Relaxed structures: CdZnSeTe

A uniaxial stress strained CdZnSeTe along [11-20]. Positive strain is tensile. Indices refer to the conventional cell of the ordered crystal (P3m1). The atoms and the rest of the lattice relaxed, so that the only stress is the imposed one.

CdZnSeTe (P3m1), +0.8% uniaxial strain along [11-20], relaxed in PBEsol (VASP):
{"group": "Cm", "cell": {"a": 7.356, "b": 4.298, "c": 7.121, "beta": 90.02}, "sites": [["Cd", "2a", 0.4998, 0.5, 0.5229], ["Se", "2a", 0.0017, 0, 0.8909], ["Te", "2a", 0.1643, 0.5, 0.3534], ["Zn", "2a", 0.1676, 0.5, 0.9845]]}

CdZnSeTe (P3m1), +1.6% uniaxial strain along [11-20], relaxed in PBEsol (VASP):
{"group": "Cm", "cell": {"a": 7.329, "b": 4.332, "c": 7.11, "beta": 90.06}, "sites": [["Cd", "2a", 0.4993, 0.5, 0.5225], ["Se", "2a", 0.0035, 0, 0.8912], ["Te", "2a", 0.1617, 0.5, 0.3538], ["Zn", "2a", 0.1689, 0.5, 0.9843]]}

CdZnSeTe (P3m1), +2.4% uniaxial strain along [11-20], relaxed in PBEsol (VASP):
{"group": "Cm", "cell": {"a": 7.303, "b": 4.366, "c": 7.098, "beta": 90.1}, "sites": [["Cd", "2a", 0.4986, 0.5, 0.522], ["Se", "2a", 0.0055, 0, 0.8914], ["Te", "2a", 0.1589, 0.5, 0.3542], ["Zn", "2a", 0.1703, 0.5, 0.9841]]}

CdZnSeTe (P3m1), +2.4% uniaxial strain along [11-20], other dimensions held, relaxed in PBEsol (VASP):
{"group": "Cm", "cell": {"a": 7.385, "b": 4.366, "c": 7.132, "beta": 90.0}, "sites": [["Cd", "2a", 0.4995, 0.5, 0.5214], ["Se", "2a", 0.0031, 0, 0.8909], ["Te", "2a", 0.162, 0.5, 0.3548], ["Zn", "2a", 0.1687, 0.5, 0.9847]]}
